Relaxed structures: NiWO4

Biaxial strain was applied to NiWO4 in the (001) plane. Positive strain is tensile. The atoms and the rest of the lattice relaxed, so that the only stress is the imposed one.

NiWO4 (P2/c), -2% biaxial strain in the (001) plane, spin-polarized, not the ground state, relaxed in HSE06:
{"group": "P2/c", "cell": {"a": 4.522, "b": 5.558, "c": 4.978, "beta": 90.26}, "sites": [["Ni", "2e", 0, 0.1573, 0.75], ["O", "4g", 0.2413, 0.1224, 0.0971], ["O", "4g", 0.2795, 0.3903, 0.5655], ["W", "2f", 0.5, 0.3228, 0.25]]}

NiWO4 (P2/c), -2% biaxial strain in the (001) plane, spin-polarized, not the ground state, relaxed in PBEsol:
{"group": "P2/c", "cell": {"a": 4.439, "b": 5.511, "c": 4.973, "beta": 90.18}, "sites": [["Ni", "2e", 0, 0.1511, 0.75], ["O", "4g", 0.2368, 0.1191, 0.0911], ["O", "4g", 0.273, 0.3878, 0.5702], ["W", "2f", 0.5, 0.3256, 0.25]]}

NiWO4 (P2/c), -2% biaxial strain in the (001) plane, spin-polarized, not the ground state, relaxed in r2SCAN:
{"group": "P2/c", "cell": {"a": 4.491, "b": 5.547, "c": 4.979, "beta": 90.13}, "sites": [["Ni", "2e", 0, 0.155, 0.75], ["O", "4g", 0.2395, 0.1203, 0.0939], ["O", "4g", 0.2761, 0.3894, 0.5673], ["W", "2f", 0.5, 0.3228, 0.25]]}

NiWO4 (P2/c), -2% biaxial strain in the (001) plane, spin-polarized, not the ground state, relaxed in r2SCAN+rVV10:
{"group": "P2/c", "cell": {"a": 4.47, "b": 5.531, "c": 4.968, "beta": 90.06}, "sites": [["Ni", "2e", 0, 0.155, 0.75], ["O", "4g", 0.2395, 0.1194, 0.0929], ["O", "4g", 0.2746, 0.3899, 0.5676], ["W", "2f", 0.5, 0.3226, 0.25]]}

NiWO4 (P2/c), -1% biaxial strain in the (001) plane, spin-polarized, not the ground state, relaxed in HSE06:
{"group": "P2/c", "cell": {"a": 4.569, "b": 5.615, "c": 4.94, "beta": 90.12}, "sites": [["Ni", "2e", 0, 0.158, 0.75], ["O", "4g", 0.2421, 0.1233, 0.0976], ["O", "4g", 0.2811, 0.3911, 0.5665], ["W", "2f", 0.5, 0.3215, 0.25]]}

NiWO4 (P2/c), -1% biaxial strain in the (001) plane, spin-polarized, not the ground state, relaxed in PBEsol:
{"group": "P2/c", "cell": {"a": 4.485, "b": 5.567, "c": 4.932, "beta": 90.01}, "sites": [["Ni", "2e", 0, 0.1519, 0.75], ["O", "4g", 0.2374, 0.1198, 0.092], ["O", "4g", 0.2746, 0.3889, 0.5712], ["W", "2f", 0.5, 0.3238, 0.25]]}

NiWO4 (P2/c), -1% biaxial strain in the (001) plane, spin-polarized, not the ground state, relaxed in r2SCAN:
{"group": "P2/c", "cell": {"a": 4.537, "b": 5.604, "c": 4.94, "beta": 90.02}, "sites": [["Ni", "2e", 0, 0.1557, 0.75], ["O", "4g", 0.2402, 0.1211, 0.4054], ["O", "4g", 0.2776, 0.3903, 0.9318], ["W", "2f", 0.5, 0.3212, 0.25]]}

NiWO4 (P2/c), -1% biaxial strain in the (001) plane, spin-polarized, not the ground state, relaxed in r2SCAN+rVV10:
{"group": "P2/c", "cell": {"a": 4.516, "b": 5.587, "c": 4.928, "beta": 90.11}, "sites": [["Ni", "2e", 0, 0.1557, 0.75], ["O", "4g", 0.2402, 0.1201, 0.4063], ["O", "4g", 0.2761, 0.3908, 0.9313], ["W", "2f", 0.5, 0.3211, 0.25]]}

NiWO4 (P2/c), +1% biaxial strain in the (001) plane, spin-polarized, not the ground state, relaxed in HSE06:
{"group": "P2/c", "cell": {"a": 4.661, "b": 5.729, "c": 4.868, "beta": 90.05}, "sites": [["Ni", "2e", 0, 0.1599, 0.75], ["O", "4g", 0.2437, 0.1255, 0.4018], ["O", "4g", 0.2841, 0.3925, 0.9321], ["W", "2f", 0.5, 0.3194, 0.25]]}

NiWO4 (P2/c), +1% biaxial strain in the (001) plane, spin-polarized, not the ground state, relaxed in PBEsol:
{"group": "P2/c", "cell": {"a": 4.575, "b": 5.68, "c": 4.856, "beta": 90.26}, "sites": [["Ni", "2e", 0, 0.1534, 0.75], ["O", "4g", 0.2388, 0.1214, 0.4067], ["O", "4g", 0.2778, 0.3909, 0.9271], ["W", "2f", 0.5, 0.3207, 0.25]]}

NiWO4 (P2/c), +1% biaxial strain in the (001) plane, spin-polarized, not the ground state, relaxed in r2SCAN:
{"group": "P2/c", "cell": {"a": 4.629, "b": 5.717, "c": 4.866, "beta": 90.26}, "sites": [["Ni", "2e", 0, 0.1573, 0.75], ["O", "4g", 0.2418, 0.1228, 0.4043], ["O", "4g", 0.2807, 0.3919, 0.9303], ["W", "2f", 0.5, 0.3185, 0.25]]}

NiWO4 (P2/c), +1% biaxial strain in the (001) plane, spin-polarized, not the ground state, relaxed in r2SCAN+rVV10:
{"group": "P2/c", "cell": {"a": 4.607, "b": 5.7, "c": 4.853, "beta": 90.38}, "sites": [["Ni", "2e", 0, 0.1573, 0.75], ["O", "4g", 0.2416, 0.1219, 0.4051], ["O", "4g", 0.2792, 0.3924, 0.9296], ["W", "2f", 0.5, 0.3184, 0.25]]}

NiWO4 (P2/c), +2% biaxial strain in the (001) plane, spin-polarized, not the ground state, relaxed in HSE06:
{"group": "P2/c", "cell": {"a": 4.707, "b": 5.785, "c": 4.834, "beta": 90.06}, "sites": [["Ni", "2e", 0, 0.1613, 0.75], ["O", "4g", 0.2446, 0.1269, 0.4018], ["O", "4g", 0.2856, 0.3931, 0.9316], ["W", "2f", 0.5, 0.3185, 0.25]]}

NiWO4 (P2/c), +2% biaxial strain in the (001) plane, spin-polarized, not the ground state, relaxed in PBEsol:
{"group": "P2/c", "cell": {"a": 4.621, "b": 5.736, "c": 4.82, "beta": 90.35}, "sites": [["Ni", "2e", 0, 0.1541, 0.75], ["O", "4g", 0.2396, 0.1225, 0.4063], ["O", "4g", 0.2794, 0.3917, 0.9265], ["W", "2f", 0.5, 0.3194, 0.25]]}

NiWO4 (P2/c), +2% biaxial strain in the (001) plane, spin-polarized, not the ground state, relaxed in r2SCAN:
{"group": "P2/c", "cell": {"a": 4.675, "b": 5.774, "c": 4.832, "beta": 90.32}, "sites": [["Ni", "2e", 0, 0.1583, 0.75], ["O", "4g", 0.2426, 0.1241, 0.4041], ["O", "4g", 0.2822, 0.3925, 0.9298], ["W", "2f", 0.5, 0.3175, 0.25]]}

NiWO4 (P2/c), +2% biaxial strain in the (001) plane, spin-polarized, not the ground state, relaxed in r2SCAN+rVV10:
{"group": "P2/c", "cell": {"a": 4.652, "b": 5.756, "c": 4.817, "beta": 90.47}, "sites": [["Ni", "2e", 0, 0.1583, 0.75], ["O", "4g", 0.2424, 0.123, 0.4047], ["O", "4g", 0.2807, 0.393, 0.9289], ["W", "2f", 0.5, 0.3172, 0.25]]}

NiWO4 (P2/c), +2% biaxial strain in the (001) plane, other dimensions held, spin-polarized, not the ground state, relaxed in HSE06:
{"group": "P2/c", "cell": {"a": 4.707, "b": 5.785, "c": 4.902, "beta": 90.0}, "sites": [["Ni", "2e", 0, 0.1606, 0.25], ["O", "4g", 0.2445, 0.1282, 0.9005], ["O", "4g", 0.2867, 0.392, 0.4331], ["W", "2f", 0.5, 0.32, 0.75]]}

NiWO4 (P2/c), +2% biaxial strain in the (001) plane, other dimensions held, spin-polarized, not the ground state, relaxed in PBEsol:
{"group": "P2/c", "cell": {"a": 4.621, "b": 5.736, "c": 4.893, "beta": 90.14}, "sites": [["Ni", "2e", 0, 0.1529, 0.75], ["O", "4g", 0.2393, 0.1239, 0.4051], ["O", "4g", 0.281, 0.3903, 0.9285], ["W", "2f", 0.5, 0.3211, 0.25]]}

NiWO4 (P2/c), +2% biaxial strain in the (001) plane, other dimensions held, spin-polarized, not the ground state, relaxed in r2SCAN:
{"group": "P2/c", "cell": {"a": 4.675, "b": 5.774, "c": 4.903, "beta": 90.16}, "sites": [["Ni", "2e", 0, 0.1574, 0.75], ["O", "4g", 0.2424, 0.1254, 0.4028], ["O", "4g", 0.2835, 0.3913, 0.9315], ["W", "2f", 0.5, 0.3191, 0.25]]}

NiWO4 (P2/c), +2% biaxial strain in the (001) plane, other dimensions held, spin-polarized, not the ground state, relaxed in r2SCAN+rVV10:
{"group": "P2/c", "cell": {"a": 4.653, "b": 5.756, "c": 4.889, "beta": 90.26}, "sites": [["Ni", "2e", 0, 0.1574, 0.75], ["O", "4g", 0.2421, 0.1243, 0.4035], ["O", "4g", 0.282, 0.3917, 0.9308], ["W", "2f", 0.5, 0.3189, 0.25]]}
